Relaxed structures: CuCNS

In CuCNS, one Cu atom in 8 was replaced by Mn or Ni. All runs used one cell of 32 atoms, in which the atoms and the lattice relaxed.

Mn substituting for Cu in CuCNS (R3m), 1 in 8, spin-polarized, relaxed in r2SCAN (VASP):
{"group": "R3m", "cell": {"a": 7.603, "c": 32.839}, "sites": [["C", "3a", 0, 0, 0.4065], ["C", "3a", 0, 0, 0.9059], ["C", "9b", 0.0008, 0.5004, 0.9062], ["C", "9b", 0.0047, 0.5024, 0.4066], ["Cu", "3a", 0, 0, 0.4996], ["Cu", "9b", 0.0016, 0.5008, 0.4996], ["Cu", "9b", 0.0029, 0.5014, 0.9992], ["Mn", "3a", 0, 0, 0.0004], ["N", "3a", 0, 0, 0.4422], ["N", "3a", 0, 0, 0.9419], ["N", "9b", 0.0022, 0.5011, 0.9418], ["N", "9b", 0.1672, 0.3345, 0.7756], ["S", "3a", 0, 0, 0.356], ["S", "3a", 0, 0, 0.8557], ["S", "9b", 0.0003, 0.5001, 0.8558], ["S", "9b", 0.0103, 0.5051, 0.356]]}

Mn substituting for Cu in CuCNS (R3m), 1 in 8, spin-polarized, relaxed in PBEsol (VASP):
{"group": "R3m", "cell": {"a": 7.537, "c": 32.652}, "sites": [["C", "3a", 0, 0, 0.0933], ["C", "3a", 0, 0, 0.5937], ["C", "9b", 0.1668, 0.3337, 0.4272], ["C", "9b", 0.1693, 0.3386, 0.9268], ["Cu", "3a", 0, 0, 0.5005], ["Cu", "9b", 0.1672, 0.3345, 0.3341], ["Cu", "9b", 0.1677, 0.3354, 0.8337], ["Mn", "3a", 0, 0, 0.9993], ["N", "3a", 0, 0, 0.057], ["N", "3a", 0, 0, 0.5577], ["N", "9b", 0.1673, 0.3346, 0.3913], ["N", "9b", 0.1674, 0.3347, 0.8908], ["S", "3a", 0, 0, 0.1439], ["S", "3a", 0, 0, 0.6446], ["S", "9b", 0.1668, 0.3335, 0.478], ["S", "9b", 0.1699, 0.3399, 0.9778]]}

Ni substituting for Cu in CuCNS (R3m), 1 in 8, spin-polarized, relaxed in r2SCAN (VASP):
{"group": "R3m", "cell": {"a": 7.518, "c": 32.781}, "sites": [["C", "3a", 0, 0, 0.4061], ["C", "3a", 0, 0, 0.907], ["C", "9b", 0.0003, 0.5002, 0.4063], ["C", "9b", 0.1673, 0.3346, 0.2398], ["Cu", "3a", 0, 0, 0.4992], ["Cu", "9b", 0.0017, 0.5008, 0.4994], ["Cu", "9b", 0.1695, 0.339, 0.333], ["N", "3a", 0, 0, 0.4418], ["N", "3a", 0, 0, 0.9428], ["N", "9b", 0.0017, 0.5009, 0.442], ["N", "9b", 0.1679, 0.3358, 0.2754], ["Ni", "3a", 0, 0, 0.9994], ["S", "3a", 0, 0, 0.3556], ["S", "3a", 0, 0, 0.8566], ["S", "9b", 0.0001, 0.5001, 0.8559], ["S", "9b", 0.1712, 0.3425, 0.689]]}

Ni substituting for Cu in CuCNS (R3m), 1 in 8, spin-polarized, relaxed in PBEsol (VASP):
{"group": "R3m", "cell": {"a": 7.456, "c": 32.606}, "sites": [["C", "3a", 0, 0, 0.4059], ["C", "3a", 0, 0, 0.9076], ["C", "9b", 0.0021, 0.501, 0.4062], ["C", "9b", 0.1674, 0.3349, 0.2397], ["Cu", "3a", 0, 0, 0.499], ["Cu", "9b", 0.0025, 0.5012, 0.4994], ["Cu", "9b", 0.1698, 0.3396, 0.3331], ["N", "3a", 0, 0, 0.4419], ["N", "3a", 0, 0, 0.9437], ["N", "9b", 0.003, 0.5015, 0.4423], ["N", "9b", 0.1681, 0.3363, 0.2758], ["Ni", "3a", 0, 0, 0.9997], ["S", "3a", 0, 0, 0.355], ["S", "3a", 0, 0, 0.8567], ["S", "9b", 0.0002, 0.5001, 0.8555], ["S", "9b", 0.1722, 0.3443, 0.6885]]}
